Relaxed structures: Ta2Nb2AsP3

One point defect at a time was put into Ta2Nb2AsP3: As-on-P antisite (site 2 of 3); P vacancy (site 3 of 3); Ta vacancy (next to 6 P). The perfect cell has 24 atoms. Its lattice was held, and the atoms relaxed.

Ta2Nb2AsP3 (Cm), relaxed in r2SCAN (VASP):
{"group": "Cm", "cell": {"a": 11.991, "b": 3.369, "c": 6.7, "beta": 106.22}, "sites": [["As", "2a", 0.1665, 0, 0.0832], ["Nb", "2a", 0.2511, 0.5, 0.3827], ["Nb", "2a", 0.495, 0, 0.9978], ["P", "2a", 0.1665, 0, 0.5835], ["P", "2a", 0.4152, 0.5, 0.2094], ["P", "2a", 0.418, 0.5, 0.7073], ["Ta", "2a", 0.252, 0.5, 0.8685], ["Ta", "2a", 0.5, 0, 0.4995]]}

Ta2Nb2AsP3 (Cm), relaxed in PBE (VASP):
{"group": "Cm", "cell": {"a": 11.998, "b": 3.381, "c": 6.721, "beta": 106.26}, "sites": [["As", "2a", 0.3336, 0.5, 0.9163], ["Nb", "2a", 0.0055, 0.5, 0.0022], ["Nb", "2a", 0.2488, 0, 0.6169], ["P", "2a", 0.0816, 0, 0.2924], ["P", "2a", 0.0849, 0, 0.7907], ["P", "2a", 0.3334, 0.5, 0.4169], ["Ta", "2a", 0.0002, 0.5, 0.5007], ["Ta", "2a", 0.2482, 0, 0.1319]]}

A neutral As-on-P antisite (site 2 of 3) in Ta2Nb2AsP3 (Cm), 24-atom cell, relaxed in r2SCAN (VASP):
24
Lattice="1.8759 -3.3685 -6.432 -4.1198 1.6843 -6.4356 5.9957 5.0528 0.0037" pbc="T T T"
P 4.178 3.365 -10.983
P 0.972 -0.001 -10.183
Ta -3.18 0.001 -9.648
Ta 2.789 1.711 -9.618
Nb -0.423 -1.686 -8.899
Nb -0.419 1.688 -8.898
P 3.295 -0.01 -7.783
P -2.702 1.686 -7.78
P 3.289 3.377 -7.772
As 0.037 0.001 -6.981
As 6.033 1.689 -6.966
As 0.043 3.363 -6.958
Nb 1.934 1.657 -6.453
Nb 1.936 -1.683 -6.417
Nb 1.931 5.079 -6.448
Ta 4.604 0 -5.583
Ta -1.392 1.682 -5.585
Ta 4.64 3.371 -5.601
P 2.304 0.005 -4.552
As 2.3 3.368 -4.551
P -0.907 -0.006 -3.754
P 5.091 1.691 -3.752
Ta 0.913 1.656 -3.189
Nb 3.724 3.366 -2.427

A neutral As-on-P antisite (site 2 of 3) in Ta2Nb2AsP3 (Cm), 24-atom cell, relaxed in PBE (VASP):
24
Lattice="1.8813 -3.3809 -6.4518 -4.1175 1.6905 -6.4513 5.9989 5.0714 -0.0005" pbc="T T T"
P 4.183 3.376 -11.02
P 0.976 -0.001 -10.21
Ta -3.174 0.002 -9.672
Ta 2.796 1.719 -9.644
Nb -0.418 -1.692 -8.928
Nb -0.413 1.695 -8.927
P 3.304 -0.012 -7.807
P -2.697 1.692 -7.798
P 3.297 3.391 -7.795
As 0.043 0.001 -7.006
As 6.042 1.696 -6.993
As 0.05 3.374 -6.981
Nb 1.946 1.661 -6.474
Nb 1.941 5.099 -6.469
Nb 1.947 -1.689 -6.436
Ta 4.612 0 -5.599
Ta -1.388 1.688 -5.597
Ta 4.649 3.384 -5.618
P 2.304 0.005 -4.569
As 2.299 3.38 -4.567
P -0.909 -0.007 -3.761
P 5.092 1.699 -3.764
Ta 0.915 1.66 -3.196
Nb 3.728 3.378 -2.438

A neutral P vacancy (site 3 of 3) in Ta2Nb2AsP3 (Cm), 24-atom cell, relaxed in r2SCAN (VASP):
23
Lattice="1.8759 -3.3685 -6.432 -4.1198 1.6843 -6.4356 5.9957 5.0528 0.0037" pbc="T T T"
P 4.206 3.351 -10.977
P 0.985 -0.019 -10.182
Ta 2.811 1.684 -9.647
Ta 2.834 5.028 -9.647
Nb -0.425 -1.645 -8.89
Nb -0.412 1.674 -8.894
P 3.301 -0.005 -7.778
P -2.736 1.688 -7.821
P 3.298 3.369 -7.774
As 6.038 1.685 -7.035
As 0.027 3.366 -6.971
As 0.002 0.002 -6.905
Nb 1.932 -1.684 -6.416
Nb 1.932 1.683 -6.407
Nb 1.925 5.056 -6.429
Ta 4.604 0.01 -5.579
Ta -1.398 1.717 -5.589
Ta 4.605 3.32 -5.598
P 2.267 0.004 -4.522
P 2.336 3.386 -4.549
P 5.105 1.702 -3.743
Ta 0.952 1.71 -3.203
Nb 3.702 3.339 -2.466

A neutral P vacancy (site 3 of 3) in Ta2Nb2AsP3 (Cm), 24-atom cell, relaxed in PBE (VASP):
23
Lattice="1.8813 -3.3809 -6.4518 -4.1175 1.6905 -6.4513 5.9989 5.0714 -0.0005" pbc="T T T"
P 4.206 3.367 -11.014
P 0.99 -0.016 -10.211
Ta 2.819 1.691 -9.673
Ta 2.837 5.053 -9.677
Nb -0.416 -1.657 -8.925
Nb -0.405 1.68 -8.923
P 3.31 -0.005 -7.802
P -2.728 1.693 -7.837
P 3.308 3.384 -7.797
As 6.043 1.693 -7.056
As 0.031 3.378 -6.994
As 0.012 0 -6.936
Nb 1.944 -1.691 -6.437
Nb 1.944 1.69 -6.429
Nb 1.934 5.074 -6.448
Ta 4.61 0.01 -5.595
Ta -1.393 1.714 -5.595
Ta 4.612 3.341 -5.604
P 2.33 3.396 -4.566
P 2.268 0.004 -4.541
P 5.106 1.706 -3.752
Ta 0.952 1.711 -3.212
Nb 3.708 3.357 -2.482

A neutral Ta vacancy (next to 6 P) in Ta2Nb2AsP3 (Cm), 24-atom cell, spin-polarized, relaxed in r2SCAN (VASP):
23
Lattice="1.8759 -3.3685 -6.432 -4.1198 1.6843 -6.4356 5.9957 5.0528 0.0037" pbc="T T T"
P 4.154 3.356 -11.02
P 1.018 -0.038 -10.188
Ta 2.818 5.041 -9.638
Nb -0.444 -1.635 -8.924
Nb -0.417 1.685 -8.92
P 3.26 0.006 -7.753
P -2.685 1.688 -7.778
P 3.293 3.378 -7.746
As 0.05 0.018 -6.981
As 6.015 1.667 -6.984
As 0.037 3.366 -6.952
Nb 1.945 -1.688 -6.424
Nb 1.961 1.69 -6.401
Nb 1.956 5.048 -6.437
Ta 4.572 -0.01 -5.58
Ta -1.414 1.682 -5.567
Ta 4.596 3.377 -5.566
P 2.297 3.383 -4.572
P 2.314 -0.009 -4.541
P -0.903 0 -3.726
P 5.128 1.721 -3.733
Ta 0.945 1.692 -3.211
Nb 3.671 3.32 -2.489

A neutral Ta vacancy (next to 6 P) in Ta2Nb2AsP3 (Cm), 24-atom cell, spin-polarized, relaxed in PBE (VASP):
23
Lattice="1.8813 -3.3809 -6.4518 -4.1175 1.6905 -6.4513 5.9989 5.0714 -0.0005" pbc="T T T"
P 4.152 3.361 -11.049
P 1.034 -0.027 -10.211
Ta 2.828 5.065 -9.664
Nb -0.439 -1.641 -8.955
Nb -0.409 1.691 -8.947
P 3.266 0.012 -7.786
P -2.678 1.695 -7.795
P 3.297 3.378 -7.78
As 0.05 0.016 -7.003
As 6.027 1.677 -7.016
As 0.039 3.377 -6.977
Nb 1.965 5.064 -6.463
Nb 1.955 -1.694 -6.443
Nb 1.965 1.698 -6.415
Ta 4.584 -0.006 -5.597
Ta -1.41 1.69 -5.575
Ta 4.602 3.384 -5.582
P 2.316 -0.01 -4.559
P 2.29 3.404 -4.583
P -0.904 -0.001 -3.734
P 5.143 1.719 -3.74
Ta 0.95 1.694 -3.22
Nb 3.675 3.334 -2.503
